Relaxed structures: SrGeTeO6

In SrGeTeO6, every Te atom was replaced by S or Se. Each began in the structure of SrGeTeO6, and the atoms and the lattice relaxed within its symmetry.

SrGeTeO6 (P312), relaxed in r2SCAN+D3(BJ)-ATM:
{"group": "P312", "cell": {"a": 5.072, "c": 5.412}, "sites": [["Ge", "1d", "1/3", "2/3", 0.5], ["O", "6l", 0.004, 0.3823, 0.6987], ["Sr", "1a", 0, 0, 0], ["Te", "1f", "2/3", "1/3", 0.5]]}

SrGeSO6 (P312), relaxed in PBEsol:
{"group": "P312", "cell": {"a": 4.764, "c": 5.365}, "sites": [["Ge", "1d", "1/3", "2/3", 0.5], ["O", "6l", 0.3968, 0.0323, 0.6841], ["S", "1f", "2/3", "1/3", 0.5], ["Sr", "1a", 0, 0, 0]]}

SrGeSeO6 (P312), relaxed in PBEsol:
{"group": "P312", "cell": {"a": 4.916, "c": 5.409}, "sites": [["Ge", "1d", "1/3", "2/3", 0.5], ["O", "6l", 0.388, 0.013, 0.6936], ["Se", "1f", "2/3", "1/3", 0.5], ["Sr", "1a", 0, 0, 0]]}

SrGeSeO6 (P312), relaxed in r2SCAN+D3(BJ)-ATM:
{"group": "P312", "cell": {"a": 4.895, "c": 5.419}, "sites": [["Ge", "1d", "1/3", "2/3", 0.5], ["O", "6l", 0.3882, 0.013, 0.6915], ["Se", "1f", "2/3", "1/3", 0.5], ["Sr", "1a", 0, 0, 0]]}

SrGeSeO6 (P312), held on the lattice of SrGeTeO6, relaxed in r2SCAN:
{"group": "P312", "cell": {"a": 5.079, "c": 5.44}, "sites": [["Ge", "1d", "1/3", "2/3", 0.5], ["O", "6l", 0.3939, 0.014, 0.6907], ["Se", "1f", "2/3", "1/3", 0.5], ["Sr", "1a", 0, 0, 0]]}

SrGeSeO6 (P312), held on the lattice of SrGeTeO6, relaxed in PBEsol:
{"group": "P312", "cell": {"a": 5.092, "c": 5.411}, "sites": [["Ge", "1d", "1/3", "2/3", 0.5], ["O", "6l", 0.3936, 0.0141, 0.6933], ["Se", "1f", "2/3", "1/3", 0.5], ["Sr", "1a", 0, 0, 0]]}
